Relaxed structures: PdAu3In

In PdAu3In, one In atom in 6 was replaced by Al, Cd or Hg. All runs used one cell of 30 atoms, in which the atoms and the lattice relaxed.

PdAu3In (C2/c), relaxed in r2SCAN:
{"group": "C2/c", "cell": {"a": 4.095, "b": 21.546, "c": 3.968, "beta": 90.44}, "sites": [["Au", "4e", 0, 0.0485, 0.75], ["Au", "4e", 0, 0.249, 0.75], ["Au", "4e", 0, 0.4474, 0.75], ["In", "4e", 0, 0.3483, 0.25], ["Pd", "4e", 0, 0.147, 0.25]]}

PdAu3In (C2/c), relaxed in PBEsol:
{"group": "C2/c", "cell": {"a": 4.061, "b": 21.376, "c": 3.932, "beta": 90.38}, "sites": [["Au", "4e", 0, 0.0483, 0.75], ["Au", "4e", 0, 0.2491, 0.75], ["Au", "4e", 0, 0.4479, 0.75], ["In", "4e", 0, 0.3485, 0.25], ["Pd", "4e", 0, 0.147, 0.25]]}

Al substituting for In in PdAu3In (C2/c), 1 in 6, relaxed in r2SCAN:
30
Lattice="-4.1073 0 3.9659 4.0577 0 7.8808 -2.0289 10.7194 -3.9404" pbc="T T T"
Au -2.014 9.664 -2.976
Pd -2.105 7.557 -1.081
Au -4.087 9.525 -1.046
Pd 0.006 3.17 1.008
Au -2.05 5.386 0.996
In -4.058 7.475 1.015
In -0.041 7.475 0.977
Au -2.05 9.65 0.996
Au -0.013 1.026 2.959
In -2.055 3.265 2.98
Au -4.103 5.345 2.979
Au -0.016 5.415 2.999
Au -0.012 9.525 3.037
Au -4.103 9.571 2.979
Pd -1.994 7.557 3.072
Au -2.064 1.11 4.937
Au 2.023 1.11 4.935
Pd -0.021 3.15 4.936
Au 2.014 5.42 4.911
Al -0.021 7.427 4.936
Au -2.055 5.42 4.961
Au -2.085 9.664 4.967
Au -0.028 1.026 6.913
In -2.074 3.272 6.919
In 2.014 3.265 6.892
Au -0.025 5.415 6.873
Pd -2.074 7.556 6.919
Au 2.008 1.143 8.877
Pd -0.047 3.17 8.865
Au -0.045 1.04 10.86

Al substituting for In in PdAu3In (C2/c), 1 in 6, relaxed in PBEsol:
30
Lattice="-4.0706 0 3.9287 4.0271 0 7.8128 -2.0135 10.6334 -3.9064" pbc="T T T"
Au -2.008 9.586 -2.946
Pd -2.084 7.498 -1.06
Au -4.053 9.468 -1.022
Pd 0.003 3.139 0.994
Au -2.032 5.34 0.986
In -4.027 7.417 1.007
In -0.037 7.417 0.965
Au -2.032 9.58 0.986
Au -0.011 1.015 2.933
In -2.036 3.234 2.951
Au -4.067 5.303 2.95
Au -0.013 5.369 2.97
Pd -1.979 7.498 3.032
Au -4.067 9.507 2.95
Au -0.01 9.468 2.994
Au -2.045 1.093 4.893
Au 2.009 1.093 4.892
Pd -0.018 3.127 4.892
Au -2.036 5.372 4.915
Au 2 5.372 4.87
Al -0.018 7.387 4.892
Au -2.056 9.586 4.918
In 2 3.234 6.833
Au -0.023 5.369 6.814
Au -0.025 1.015 6.852
In -2.053 3.239 6.857
Pd -2.053 7.497 6.857
Au 1.995 1.117 8.799
Pd -0.039 3.139 8.79
Au -0.04 1.024 10.763

Cd substituting for In in PdAu3In (C2/c), 1 in 6, relaxed in r2SCAN:
30
Lattice="-4.0994 0 4.0045 4.0542 0 7.963 -2.0271 10.7233 -3.9815" pbc="T T T"
Au -2.034 9.66 -2.982
Au -4.077 9.59 -0.987
Pd -2.004 7.561 -0.945
Pd -0.006 3.157 0.998
Au -2.046 5.372 1.005
In -4.109 7.476 0.999
In 0.017 7.476 1.011
Au -2.046 9.69 1.005
Au -0.012 1.049 2.99
In -2.052 3.249 3
Au -4.096 5.34 3.007
Au -0.011 5.354 2.996
Pd -2.088 7.561 2.954
Au -4.096 9.611 3.007
Au -0.015 9.59 2.997
Au -2.064 1.126 4.994
Au 2.026 1.126 4.979
Pd -0.019 3.164 4.986
Au -2.054 5.39 4.989
Au 2.016 5.39 4.984
Cd -0.019 7.482 4.986
Au -2.057 9.66 4.992
Au -0.026 1.049 6.983
In 2.015 3.249 6.973
In -2.069 3.261 6.989
Au -0.027 5.354 6.977
Pd -2.069 7.558 6.989
Au 2.008 1.108 8.968
Pd -0.031 3.157 8.975
Au -0.041 1.04 10.97

Cd substituting for In in PdAu3In (C2/c), 1 in 6, relaxed in PBEsol:
30
Lattice="-4.0615 0 3.971 4.0224 0 7.9021 -2.0112 10.6258 -3.9511" pbc="T T T"
Au -2.018 9.577 -2.96
Au -4.042 9.514 -0.982
Pd -1.993 7.494 -0.947
Pd -0.003 3.13 0.991
Au -2.028 5.323 0.996
In -4.068 7.411 0.991
In 0.013 7.411 1.002
Au -2.028 9.601 0.996
Pd -2.062 7.494 2.939
Au -0.01 1.035 2.967
In -2.033 3.218 2.976
Au -4.058 5.295 2.982
Au -0.01 5.307 2.973
Au -4.058 9.53 2.982
Au -0.013 9.514 2.974
Au 2.011 1.101 4.942
Pd -0.016 3.131 4.947
Au 2.001 5.34 4.944
Cd -0.016 7.417 4.947
Au -2.044 1.101 4.953
Au -2.033 5.34 4.95
Au -2.037 9.577 4.952
Au -0.022 1.035 6.927
In -2.047 3.226 6.933
In 2 3.218 6.918
Au -0.023 5.307 6.921
Pd -2.047 7.491 6.933
Au 1.995 1.093 8.898
Pd -0.029 3.13 8.903
Au -0.036 1.029 10.884

Hg substituting for In in PdAu3In (C2/c), 1 in 6, relaxed in r2SCAN:
30
Lattice="-4.0981 0 3.9958 4.0559 0 7.9486 -2.028 10.7778 -3.9743" pbc="T T T"
Au -2.024 9.729 -2.975
Au -4.075 9.656 -0.978
Pd -2.001 7.605 -0.937
Pd -0.013 3.171 0.988
Au -2.046 5.404 1.003
In -4.107 7.513 0.997
In 0.016 7.513 1.008
Au -2.046 9.745 1.003
Pd -2.09 7.605 2.942
Au -0.011 1.055 2.985
In -2.052 3.265 2.991
Au -4.095 5.376 3
Au -0.01 5.355 2.982
Au -4.095 9.659 3
Au -0.016 9.656 2.983
Au -2.06 1.139 4.984
Au 2.025 1.139 4.97
Pd -0.018 3.177 4.977
Au -2.062 5.392 4.979
Au 2.027 5.392 4.975
Hg -0.018 7.513 4.977
Au -2.068 9.729 4.98
Au -0.024 1.055 6.968
In -2.067 3.263 6.975
In 2.017 3.265 6.963
Au -0.025 5.355 6.972
Pd -2.067 7.606 6.975
Au 2.01 1.113 8.951
Pd -0.022 3.171 8.966
Au -0.039 1.05 10.949

Hg substituting for In in PdAu3In (C2/c), 1 in 6, relaxed in PBEsol:
30
Lattice="-4.0608 0 3.9701 4.0224 0 7.9009 -2.0112 10.6541 -3.9505" pbc="T T T"
Au -2.01 9.618 -2.959
Au -4.041 9.553 -0.975
Pd -1.991 7.517 -0.944
Pd -0.006 3.137 0.987
Au -2.027 5.34 0.996
In -4.066 7.43 0.992
In 0.011 7.43 1
Au -2.027 9.63 0.996
Pd -2.063 7.517 2.936
Au -0.01 1.04 2.967
In -2.033 3.224 2.973
Au -4.058 5.313 2.981
Au -0.009 5.302 2.966
Au -4.058 9.555 2.981
Au -0.014 9.553 2.967
Au 2.01 1.108 4.941
Pd -0.016 3.137 4.946
Au -2.04 5.335 4.949
Au 2.008 5.335 4.944
Hg -0.016 7.433 4.946
Au -2.042 1.108 4.952
Au -2.044 9.618 4.95
Au -0.022 1.04 6.925
In -2.046 3.224 6.931
In 2.001 3.224 6.919
Au -0.023 5.302 6.927
Pd -2.046 7.518 6.931
Au 1.995 1.096 8.897
Pd -0.026 3.137 8.906
Au -0.035 1.037 10.882
